Relaxed structures: TbNiBC

In TbNiBC, one Ni atom in 8 was replaced by Co or Pd. All runs used one cell of 32 atoms, in which the atoms and the lattice relaxed.

Co substituting for Ni in TbNiBC (P4/nmm), 1 in 8, spin-polarized, relaxed in PBEsol:
{"group": "I-4m2", "cell": {"a": 7.015, "c": 14.926}, "sites": [["B", "8i", 0, 0.2434, 0.0735], ["B", "8i", 0, 0.25, 0.5738], ["C", "8i", 0, 0.2497, 0.675], ["C", "8i", 0, 0.2511, 0.1752], ["Co", "2a", 0, 0, 0], ["Ni", "2b", 0, 0, 0.5], ["Ni", "4f", 0, 0.5, 0.0003], ["Ni", "8g", 0.2494, 0.2494, 0.5], ["Tb", "8i", 0, 0.2494, 0.8339], ["Tb", "8i", 0, 0.2504, 0.3335]]}

Pd substituting for Ni in TbNiBC (P4/nmm), 1 in 8, spin-polarized, relaxed in PBEsol:
{"group": "I-4m2", "cell": {"a": 7.052, "c": 15.044}, "sites": [["B", "8i", 0, 0.2492, 0.5751], ["B", "8i", 0, 0.2621, 0.076], ["C", "8i", 0, 0.2503, 0.6755], ["C", "8i", 0, 0.2511, 0.1757], ["Ni", "2b", 0, 0, 0.5], ["Ni", "4f", 0, 0.5, 0.5008], ["Ni", "8g", 0.2453, 0.2453, 0.5], ["Pd", "2a", 0, 0, 0], ["Tb", "8i", 0, 0.2493, 0.3331], ["Tb", "8i", 0, 0.2507, 0.8328]]}
